Pb2GeSSe2 (Imm2)

Pb2GeSSe2 was derived from Pb2SnSSe2 (Imm2; itself made from PbSe by substitution) by replacing Sn by Ge.

Method
Our DFT code relaxed the cell in r2SCAN, with our DFT code's soft PAW datasets, plane waves to 500 eV, Gaussian smearing of 0.02 eV. That geometry also served for the hybrid HSE06 (VASP). A copy was also relaxed with PBEsol (our DFT code).

Computing times, on virtual CPUs of a shared AMD EPYC server
Method | k-points | One run
r2SCAN (our DFT code) | 6×6×6 | 82 s on 1 CPU
PBEsol (our DFT code) | 6×6×6 | 33 s on 1 CPU
r2SCAN+SOC (our DFT code) | 6×6×6 | 93 s on 2 CPUs
mBEEF (VASP) | 6×6×6 | not given
HSE06 (VASP) | 4×4×4 | not given
HISS (our DFT code) | 4×4×4 | 78 s on 2 CPUs
One run is the wall time to compute the 6-atom cell from scratch, at fixed geometry with those k-points, plus any analysis of its bands, orbitals and charges, which differs between methods. Semilocal runs correct the energies, forces and stresses of HISS (our DFT code) for a coarse k-mesh, and a single run's time leaves them out.

A machine-learned potential finds that this structure, once disturbed, distorts and gains at least 18 meV per atom. Spin-orbit coupling is left out of the properties listed below, though the crystal holds Pb. The formation energy's elemental references include the S8 molecule.

Properties
Band gap (eV): r2SCAN gives 0.57, HSE06 gives 0.79, PBEsol gives 0.00
Formation energy (eV/atom): r2SCAN gives −0.473, PBEsol gives −0.417
Volume per atom (Å³): r2SCAN gives 26.70, PBEsol gives 25.22
Harmonic-mean electron mass (m_e): r2SCAN gives 0.161
Harmonic-mean hole mass (m_e): r2SCAN gives 0.15

In r2SCAN the gap is direct; the valence edge is mainly Se p and S p; the conduction edge is mainly Pb p and Ge p. Local-orbital vdW-DF in the program SIESTA disagrees on the volume per atom, giving 29.31 Å³.

Stability
The polar vibrations of monochalcogenides of Ge, Sn or Pb are sensitive to the pseudopotential, the basis and, with a narrow gap or none, the k-mesh. Under one functional, two programs can differ on them by tens of cm⁻¹, and even on whether the cell is stable, so a difference between methods needn't come from the functional. At 0 K, r2SCAN finds it unstable, with imaginary vibration at the zone centre (down to 104i cm⁻¹).

Structure
The crystal is orthorhombic (Imm2). Its primitive cell in fractional coordinates:
a, b, c = 4.149, 5.93, 7.45 Å; α, β, γ = 113.45°, 106.17°, 90°
S 0.3329 0.8329 0.6658
Se 0.0301 0.5301 0.0603
Se 0.6708 0.1708 0.3417
Ge 0.6612 0.6612 0.3224
Pb 0.9811 0.9811 0.9622
Pb 0.3238 0.3238 0.6476